Relaxed structures: GeSiO4

Films of GeSiO4 with (001) faces were cut to different thicknesses. Each has the bulk's composition, and bare surfaces. The in-plane lattice was held at the bulk's, and all atoms relaxed.

The (001) surface of GeSiO4 (P-421m), 5.6 Å film, relaxed in r2SCAN (VASP):
12
Lattice="4.2945 0 0 0 4.2945 0 0 0 17.1405" pbc="T T F"
O 3.271 1.124 5.769
O 1.024 3.171 5.769
Ge 2.147 0 6.602
Si 0 2.147 6.585
O 1.018 1.129 7.416
O 3.277 3.165 7.416
O 3.165 1.018 9.725
O 1.129 3.277 9.725
Ge 0 2.147 10.539
Si 2.147 0 10.555
O 1.124 1.024 11.372
O 3.171 3.271 11.372

The (001) surface of GeSiO4 (P-421m), 11.2 Å film, relaxed in r2SCAN (VASP):
24
Lattice="4.2945 0 0 0 4.2945 0 0 0 22.7212" pbc="T T F"
O 3.401 1.254 6.411
O 0.894 3.041 6.411
Ge 2.147 0 6.702
Si 0 2.147 7.755
O 1.26 0.887 7.982
O 3.034 3.408 7.982
O 3.432 1.284 9.182
O 0.863 3.01 9.182
Si 2.147 0 9.324
O 1.332 0.815 10.627
Ge 0 2.147 10.586
O 2.963 3.479 10.627
Ge 2.147 0 12.135
O 3.479 1.332 12.094
O 0.815 2.963 12.094
Si 0 2.147 13.397
O 1.284 0.863 13.539
O 3.01 3.432 13.539
O 3.408 1.26 14.739
O 0.887 3.034 14.739
Si 2.147 0 14.967
Ge 0 2.147 16.019
O 1.254 0.894 16.31
O 3.041 3.401 16.31

The (001) surface of GeSiO4 (P-421m), 16.7 Å film, relaxed in r2SCAN (VASP):
36
Lattice="4.2945 0 0 0 4.2945 0 0 0 28.3018" pbc="T T F"
O 3.401 1.254 6.421
O 0.893 3.04 6.421
Ge 2.147 0 6.707
Si 0 2.147 7.772
O 1.261 0.886 7.99
O 3.033 3.409 7.99
O 3.433 1.286 9.195
O 0.861 3.009 9.195
Si 2.147 0 9.322
O 1.331 0.816 10.626
Ge 0 2.147 10.613
O 2.963 3.479 10.626
Ge 2.147 0 12.108
O 3.481 1.334 12.118
O 0.813 2.961 12.118
O 1.295 0.852 13.526
Si 0 2.147 13.464
O 3 3.442 13.526
Si 2.147 0 14.838
O 3.442 1.295 14.776
O 0.852 3 14.776
O 1.334 0.813 16.184
Ge 0 2.147 16.194
O 2.961 3.481 16.184
Ge 2.147 0 17.689
O 3.479 1.331 17.676
O 0.816 2.963 17.676
Si 0 2.147 18.98
O 1.286 0.861 19.106
O 3.009 3.433 19.106
O 3.409 1.261 20.312
O 0.886 3.033 20.312
Si 2.147 0 20.53
Ge 0 2.147 21.594
O 1.254 0.893 21.881
O 3.04 3.401 21.881
